Computed properties of Pb3HgTe4 (P4/mmm)

The starting structure is a calculated one from the Alexandria database (agm006062724).

Structure relaxed by r2SCAN in the program VASP. Also run on that structure: the hybrid HSE06 (VASP). Relaxed separately: PBEsol (VASP) and the machine-learned potential PET-MAD-S 1.6.

Computing times, on virtual CPUs of a shared AMD EPYC server
Method | k-points | One run
r2SCAN (VASP) | 8×8×3 | 4.4 min on 1 CPU
PBEsol (VASP) | 8×8×3 | 2.3 min on 1 CPU
rMS-RPBEl (VASP) | 8×8×3 | 3.5 min on 1 CPU
SCAN (VASP) | 8×8×3 | 4.2 min on 2 CPUs
HSE06 (VASP) | 8×8×4 | 29 min on 16 CPUs
PET-MAD-S 1.6 | n/a | under 1 s on 1 CPU
One run is the wall time to compute the 8-atom cell from scratch, at fixed geometry with those k-points, plus any analysis of its bands, orbitals and charges, which differs between methods. HSE06 (VASP) takes its exact exchange from every second k-point along each axis.

A machine-learned potential finds that this structure, once disturbed, distorts and gains at least 22 meV per atom. Optical values are for the mean permittivity over polarisations, from direct transitions, broadened by 0.1 eV or more, and lack excitons, local fields and phonons. They have a k-mesh of their own (12×12×4), which can leave them a few per cent off. Free electrons have Gaussian fillings of 0.2 eV here, and an assumed damping of 0.1 eV. In tests on known metals, the reflectance of orange or red light was typically 5 points off, but up to 30 in coloured ones such as copper and gold. In tests on known crystals, the index and extinction at 193 nm were typically 0.1 off, and at times 0.6. HSE06 tends to make a metal's bands too wide and its moments too large, so a GGA is often nearer to measurement. The density of states is a broadened average over interpolated bands, and can be 20% or more from the value at the Fermi level itself. A review of the runs doubts the density of states, as the average over energy may be far from the value at the Fermi level itself, and can even change the other way.

The crystal is tetragonal (P4/mmm). Its primitive cell in extended XYZ format, in Å:
8
Lattice="4.5482 0 0 0 4.5482 0 0 0 12.9035" pbc="T T T"
Te 2.274 2.274 0
Te 2.274 2.274 6.452
Te 0 0 3.28
Te 0 0 9.624
Hg 0 0 6.452
Pb 0 0 0
Pb 2.274 2.274 3.27
Pb 2.274 2.274 9.633

Property | r2SCAN | HSE06 | PBEsol | PET-MAD-S 1.6
Formation energy (eV/atom) | −0.360 | n/a | −0.258 | −0.392
Volume per atom (Å³) | 33.37 | n/a | 31.92 | 33.64
Reflectance at 589 nm (%) | 58.4 | n/a | 66.5 | n/a
Refractive index at 589 nm | 4.83 | n/a | 4.37 | n/a
Extinction coefficient at 193 nm | 1.29 | n/a | 1.79 | n/a
Bulk modulus (GPa) | n/a | n/a | 46 | 39
Density of states at E_F (states/eV per atom) | 0.36 | 0.25 | 0.39 | n/a
Shear modulus (GPa) | n/a | n/a | 18 | 19
Debye temperature from elasticity (K) | n/a | n/a | 152 | 156

It has no band gap in r2SCAN, and the states at the Fermi level are mainly Te p. It has none in HSE06 either. The tight-binding model GFN1-xTB disagrees on the bulk modulus, giving 88 GPa.

At 0 K, PBEsol finds a vibration that is very soft or unstable.